Relaxed structures: V3B2

Films of V3B2 with (100) faces were cut to different thicknesses. Each has the bulk's composition, and bare surfaces. The in-plane lattice was held at the bulk's, and all atoms relaxed.

The (100) surface of V3B2 (P4/mbm), 5.7 Å film, relaxed in r2SCAN (VASP):
10
Lattice="5.7058 0 0 0 3.0106 0 0 0 17.8658" pbc="T T F"
V 4.81 1.505 6.644
B 0.553 0 7.001
V 2.849 0 7.389
B 5.033 0 8.226
V 1.019 1.505 8.532
V 3.872 1.505 9.334
B 2.18 0 9.64
V 5.702 0 10.477
B 3.406 0 10.865
V 1.957 1.505 11.222

The (100) surface of V3B2 (P4/mbm), 5.7 Å film, relaxed in PBEsol (VASP):
10
Lattice="5.6799 0 0 0 2.9857 0 0 0 17.8658" pbc="T T F"
V 4.772 1.493 6.652
B 0.556 0 7.007
V 2.849 0 7.403
B 5.014 0 8.23
V 1.008 1.493 8.537
V 3.848 1.493 9.329
B 2.174 0 9.636
V 0.01 0 10.463
B 3.396 0 10.859
V 1.932 1.493 11.213

The (100) surface of V3B2 (P4/mbm), 8.5 Å film, relaxed in r2SCAN (VASP):
15
Lattice="5.7058 0 0 0 3.0106 0 0 0 20.7058" pbc="T T F"
V 4.785 1.505 6.63
B 0.535 0 7
V 2.835 0 7.394
B 4.994 0 8.195
V 1.032 1.505 8.524
V 3.848 1.505 9.344
B 2.231 0 9.705
V 0 0 10.353
B 3.475 0 11.001
V 1.858 1.505 11.362
V 4.674 1.505 12.182
B 0.712 0 12.511
V 2.871 0 13.311
B 5.17 0 13.706
V 0.921 1.505 14.076

The (100) surface of V3B2 (P4/mbm), 8.5 Å film, relaxed in PBEsol (VASP):
15
Lattice="5.6799 0 0 0 2.9857 0 0 0 20.7058" pbc="T T F"
V 4.745 1.493 6.646
B 0.534 0 7.007
V 2.822 0 7.414
B 4.973 0 8.204
V 1.026 1.493 8.53
V 3.833 1.493 9.353
B 2.22 0 9.702
V 0 0 10.353
B 3.46 0 11.004
V 1.847 1.493 11.353
V 4.654 1.493 12.176
B 0.707 0 12.502
V 2.858 0 13.291
B 5.146 0 13.699
V 0.935 1.493 14.06

The (100) surface of V3B2 (P4/mbm), 11.4 Å film, relaxed in r2SCAN (VASP):
20
Lattice="5.7058 0 0 0 3.0106 0 0 0 23.5458" pbc="T T F"
V 4.796 1.505 6.623
B 0.545 0 6.992
V 2.848 0 7.389
B 5.008 0 8.191
V 1.039 1.505 8.519
V 3.856 1.505 9.335
B 2.238 0 9.699
V 0.008 0 10.355
B 3.493 0 10.975
V 1.845 1.505 11.357
V 4.698 1.505 12.189
B 0.64 0 12.57
V 2.861 0 13.191
B 5.091 0 13.847
V 1.003 1.505 14.211
V 3.892 1.505 15.026
B 2.155 0 15.355
V 5.7 0 16.157
B 3.398 0 16.554
V 1.943 1.505 16.922

The (100) surface of V3B2 (P4/mbm), 11.4 Å film, relaxed in PBEsol (VASP):
20
Lattice="5.6799 0 0 0 2.9857 0 0 0 23.5458" pbc="T T F"
V 4.756 1.493 6.645
B 0.543 0 7.005
V 2.835 0 7.416
B 4.988 0 8.207
V 1.034 1.493 8.532
V 3.842 1.493 9.349
B 2.229 0 9.704
V 0.011 0 10.36
B 3.482 0 10.983
V 1.839 1.493 11.357
V 4.679 1.493 12.189
B 0.642 0 12.563
V 2.851 0 13.185
B 5.068 0 13.842
V 1.002 1.493 14.197
V 3.874 1.493 15.014
B 2.148 0 15.339
V 5.675 0 16.13
B 3.383 0 16.541
V 1.916 1.493 16.9
